Relaxed structures: Zr2Pd

In Zr2Pd, a fraction x of the Zr atoms was replaced by Ti. Every composition used one cell of 6 atoms with 4 of these sites, and the atoms and the lattice relaxed.

Zr2Pd (Fmmm), relaxed in r2SCAN (our DFT code):
{"group": "Fmmm", "cell": {"a": 4.714, "b": 4.719, "c": 10.801}, "sites": [["Pd", "4b", 0, 0, 0.5], ["Zr", "8i", 0, 0, 0.1563]]}

Zr2Pd (Fmmm), relaxed in PBEsol (our DFT code):
{"group": "Fmmm", "cell": {"a": 4.678, "b": 4.685, "c": 10.631}, "sites": [["Pd", "4b", 0, 0, 0.5], ["Zr", "8i", 0, 0, 0.1561]]}

Zr2Pd (Fmmm), relaxed in TM (VASP):
{"group": "Fmmm", "cell": {"a": 4.7, "b": 4.705, "c": 10.728}, "sites": [["Pd", "4b", 0, 0, 0.5], ["Zr", "8i", 0, 0, 0.1562]]}

Zr2Pd (Fmmm), relaxed in HSE06 (our DFT code):
{"group": "Fmmm", "cell": {"a": 4.696, "b": 4.699, "c": 10.856}, "sites": [["Pd", "4b", 0, 0, 0.5], ["Zr", "8i", 0, 0, 0.1572]]}

Zr2Pd (Fmmm), relaxed in optB88-vdW (SIESTA):
{"group": "Fmmm", "cell": {"a": 4.714, "b": 4.721, "c": 10.826}, "sites": [["Pd", "4b", 0, 0, 0.5], ["Zr", "8i", 0, 0, 0.1565]]}

Zr3TiPd2 (Amm2), relaxed in PBEsol (our DFT code):
{"group": "Amm2", "cell": {"a": 4.61, "b": 4.603, "c": 10.456}, "sites": [["Pd", "2a", 0, 0, 0.5066], ["Pd", "2b", 0.5, 0, 0.0032], ["Ti", "2a", 0, 0, 0.1574], ["Zr", "2a", 0, 0, 0.8411], ["Zr", "2b", 0.5, 0, 0.3383], ["Zr", "2b", 0.5, 0, 0.6533]]}

Zr3TiPd2 (Amm2), relaxed in TM (VASP):
{"group": "Amm2", "cell": {"a": 4.626, "b": 4.624, "c": 10.553}, "sites": [["Pd", "2a", 0, 0, 0.4939], ["Pd", "2b", 0.5, 0, 0.9967], ["Ti", "2a", 0, 0, 0.8425], ["Zr", "2a", 0, 0, 0.1588], ["Zr", "2b", 0.5, 0, 0.3466], ["Zr", "2b", 0.5, 0, 0.6615]]}

Zr3TiPd2 (Amm2), relaxed in HSE06 (our DFT code):
{"group": "Amm2", "cell": {"a": 4.617, "b": 4.613, "c": 10.694}, "sites": [["Pd", "2a", 0, 0, 0.4942], ["Pd", "2b", 0.5, 0, 0.9975], ["Ti", "2a", 0, 0, 0.8398], ["Zr", "2a", 0, 0, 0.1595], ["Zr", "2b", 0.5, 0, 0.3466], ["Zr", "2b", 0.5, 0, 0.6624]]}

ZrTiPd (Cmcm), relaxed in PBEsol (our DFT code):
{"group": "Cmcm", "cell": {"a": 4.534, "b": 10.204, "c": 4.554}, "sites": [["Pd", "4c", 0, 0.253, 0.25], ["Ti", "4c", 0, 0.0859, 0.75], ["Zr", "4c", 0, 0.4063, 0.75]]}

ZrTiPd (Cmcm), relaxed in TM (VASP):
{"group": "Cmcm", "cell": {"a": 4.553, "b": 10.306, "c": 4.566}, "sites": [["Pd", "4c", 0, 0.2475, 0.25], ["Ti", "4c", 0, 0.4138, 0.75], ["Zr", "4c", 0, 0.0938, 0.75]]}

ZrTiPd (Cmcm), relaxed in HSE06 (our DFT code):
{"group": "Cmcm", "cell": {"a": 4.52, "b": 10.489, "c": 4.556}, "sites": [["Pd", "4c", 0, 0.2544, 0.25], ["Ti", "4c", 0, 0.0841, 0.75], ["Zr", "4c", 0, 0.4063, 0.75]]}

ZrTiPd (Cmcm), relaxed in optB88-vdW (SIESTA):
{"group": "Cmcm", "cell": {"a": 4.561, "b": 10.392, "c": 4.595}, "sites": [["Pd", "4c", 0, 0.2535, 0.25], ["Ti", "4c", 0, 0.0853, 0.75], ["Zr", "4c", 0, 0.4065, 0.75]]}

ZrTi3Pd2 (Amm2), relaxed in PBEsol (our DFT code):
{"group": "Amm2", "cell": {"a": 4.441, "b": 4.445, "c": 10.067}, "sites": [["Pd", "2a", 0, 0, 0.5068], ["Pd", "2b", 0.5, 0, 0.0055], ["Ti", "2a", 0, 0, 0.1601], ["Ti", "2b", 0.5, 0, 0.3319], ["Ti", "2b", 0.5, 0, 0.6574], ["Zr", "2a", 0, 0, 0.8383]]}

ZrTi3Pd2 (Amm2), relaxed in TM (VASP):
{"group": "Amm2", "cell": {"a": 4.456, "b": 4.461, "c": 10.171}, "sites": [["Pd", "2a", 0, 0, 0.5065], ["Pd", "2b", 0.5, 0, 0.0053], ["Ti", "2a", 0, 0, 0.16], ["Ti", "2b", 0.5, 0, 0.3324], ["Ti", "2b", 0.5, 0, 0.6574], ["Zr", "2a", 0, 0, 0.8384]]}

ZrTi3Pd2 (Amm2), relaxed in HSE06 (our DFT code):
{"group": "Amm2", "cell": {"a": 4.421, "b": 4.418, "c": 10.411}, "sites": [["Pd", "2a", 0, 0, 0.5082], ["Pd", "2b", 0.5, 0, 0.0046], ["Ti", "2a", 0, 0, 0.1606], ["Ti", "2b", 0.5, 0, 0.3297], ["Ti", "2b", 0.5, 0, 0.6585], ["Zr", "2a", 0, 0, 0.8383]]}

Ti2Pd (Fmmm), relaxed in TM (VASP):
{"group": "Fmmm", "cell": {"a": 4.38, "b": 4.385, "c": 9.89}, "sites": [["Pd", "4b", 0, 0, 0.5], ["Ti", "8i", 0, 0, 0.1639]]}

Ti2Pd (Fmmm), relaxed in HSE06 (our DFT code):
{"group": "Fmmm", "cell": {"a": 4.349, "b": 4.351, "c": 10.061}, "sites": [["Pd", "4b", 0, 0, 0.5], ["Ti", "8i", 0, 0, 0.1647]]}

Ti2Pd (Fmmm), relaxed in optB88-vdW (SIESTA):
{"group": "Fmmm", "cell": {"a": 4.403, "b": 4.406, "c": 9.947}, "sites": [["Pd", "4b", 0, 0, 0.5], ["Ti", "8i", 0, 0, 0.1644]]}
